Computed properties of YZnPS (R-3m)

The starting structure is a calculated one from the Alexandria database (agm005216799).

How was it computed?
We optimised the atoms and lattice with plane-wave HSE06+D3 in VASP, keeping the symmetry. We then ran the hybrid PBE0 (VASP) on the result. For comparison we relaxed it with r2SCAN+D3(BJ) (VASP) and rev-vdW-DF2 (VASP).

Computing times, on virtual CPUs of a shared Intel Xeon server
Method | k-points | One run
HSE06+D3 (VASP) | 4×4×4 | 14 min on 16 CPUs
rev-vdW-DF2 (VASP) | 11×11×11 | 2.6 min on 6 CPUs
r2SCAN+D3(BJ) (VASP) | 11×11×11 | 4.2 min on 8 CPUs
TASK (VASP) | 11×11×11 | 4.6 min on 6 CPUs
PBE0 (VASP) | 4×4×4 | 8.6 min on 16 CPUs
One run is the wall time to compute the 8-atom cell from scratch, at fixed geometry with those k-points, plus any analysis of its bands, orbitals and charges, which differs between methods. Semilocal runs correct the energies, forces and stresses of HSE06+D3 (VASP) and PBE0 (VASP) for a coarse k-mesh, and a single run's time leaves them out.

The formation energy's elemental references include orthorhombic P and the S8 molecule. HSE06+D3 (VASP): In tests on layered crystals, this functional mostly had a layer's own lattice within 1%, but put the layers 2 to 3% too far apart. PBE0 is a global hybrid on PBE. PBE0 typically makes a semiconductor's gap 0.5 eV too wide. The HSE06+D3 k-mesh is coarse, which can put its gap about 0.05 eV off.

What does the calculation predict?
Band gap (eV): HSE06+D3 gives 1.83, r2SCAN+D3(BJ) gives 1.37, PBE0 gives 2.54, rev-vdW-DF2 gives 1.00
Formation energy (eV/atom): r2SCAN+D3(BJ) gives −1.402, rev-vdW-DF2 gives −1.246
Volume per atom (Å³): HSE06+D3 gives 21.92, r2SCAN+D3(BJ) gives 21.59, rev-vdW-DF2 gives 21.70
Harmonic-mean electron mass (m_e): r2SCAN+D3(BJ) gives 0.376
Harmonic-mean hole mass (m_e): r2SCAN+D3(BJ) gives 0.40

Where are the atoms?
The crystal is trigonal (R-3m). Its primitive cell in fractional coordinates:
a, b, c = 4.015, 4.015, 12.769 Å; α, β, γ = 99.05°, 90°, 60°
P 0.3761 0.2478 0.8717
P 0.6239 0.7522 0.1283
S 0.2083 0.5833 0.375
S 0.7917 0.4167 0.625
Zn 0.3095 0.381 0.0714
Zn 0.6905 0.619 0.9286
Y 0.0934 0.8132 0.7198
Y 0.9066 0.1868 0.2802

Y has 3 P at 3.00 and 3 S at 2.61 Å.